Orthorhombic HfTiV2O8 from first principles

The starting structure is that of TiO2 (P4_2/mnm), with 1/2 of the Ti replaced by V and 1/4 of the Ti replaced by Hf in one ordered arrangement.

Our DFT code relaxed the cell in r2SCAN, with our DFT code's soft PAW datasets, plane waves to 500 eV, Gaussian smearing of 0.1 eV. A copy was also relaxed with PBEsol (our DFT code) and the machine-learned potential MACE-MPA-0.

Computing times, on virtual CPUs of a shared AMD EPYC server
Method | k-points | One run
r2SCAN (our DFT code) | 8×8×6 | 81 s on 2 CPUs
r2SCAN (VASP) | 8×8×6 | not given
PBEsol (our DFT code) | 8×8×6 | 86 s on 1 CPU
r2SCAN+rVV10 (our DFT code) | 8×8×6 | 79 s on 4 CPUs
HSE06 (our DFT code) | 8×8×6 | 58 s on 16 CPUs
MACE-MPA-0 | n/a | under 1 s on 1 CPU
PBEsol+DMFT (w2dynamics) | 8×8×6 | not given
One run is the wall time to compute the 12-atom cell from scratch, at fixed geometry with those k-points, plus any analysis of its bands, orbitals and charges, which differs between methods. DMFT's k-points and times are for primitive cells, which can have fewer atoms, and one run covers its bands and all the iterations of its loop.

r2SCAN often misses the gap of magnetic compounds like this one. The density of states is a broadened average over interpolated bands, and can be 20% or more from the value at the Fermi level itself. Bulk HfTiV2O8 was computed with parallel spins. At its relaxed geometry under PBEsol, the lower of two antiparallel starts ends about 20 meV per magnetic atom higher, and no other order was tried.

data_HfTiV2O8
_symmetry_space_group_name_H-M 'Cmmm'
_symmetry_Int_Tables_number 65
_cell_length_a 6.427
_cell_length_b 6.518
_cell_length_c 6.087
_cell_angle_alpha 90
_cell_angle_beta 90
_cell_angle_gamma 90
loop_
_atom_site_label
_atom_site_fract_x
_atom_site_fract_y
_atom_site_fract_z
O1 0.2952 0 0.2629
O2 0 0.1852 0
O3 0 0.1952 0.5
Ti1 0 0.5 0.5
V1 0 0 0.2549
Hf1 0 0.5 0

Property | Method and value
Formation energy (eV/atom) | r2SCAN gives −3.029, PBEsol gives −2.810
Spin moment per atom (μB) | r2SCAN gives 0.17, PBEsol gives 0.17
Volume per atom (Å³) | r2SCAN gives 10.63, PBEsol gives 10.53, MACE-MPA-0 gives 11.09
Bulk modulus (GPa) | PBEsol gives 232
Density of states within 0.4 eV of E_F (states/eV per atom) | r2SCAN gives 0.20, PBEsol gives 0.39

It has no band gap in r2SCAN, and the states at the Fermi level are mainly V d. Dynamical mean-field theory (PBEsol+DMFT in w2dynamics; U = 5.8 eV and J = 0.64 eV on V d; a static U of 8 eV on O p) describes the paramagnet at 600 K. Such results depend on U and J, and a gap is typically 0.6 eV off. The paramagnet is an insulator, whose states are 84% V d just below the gap and 81% just above. It has a gap of about 0.4 eV and unscreened d moments of up to 1.0 μB.

At 0 K, PBEsol finds no imaginary vibration at the zone centre, though MACE-MPA-0 finds it unstable against strain.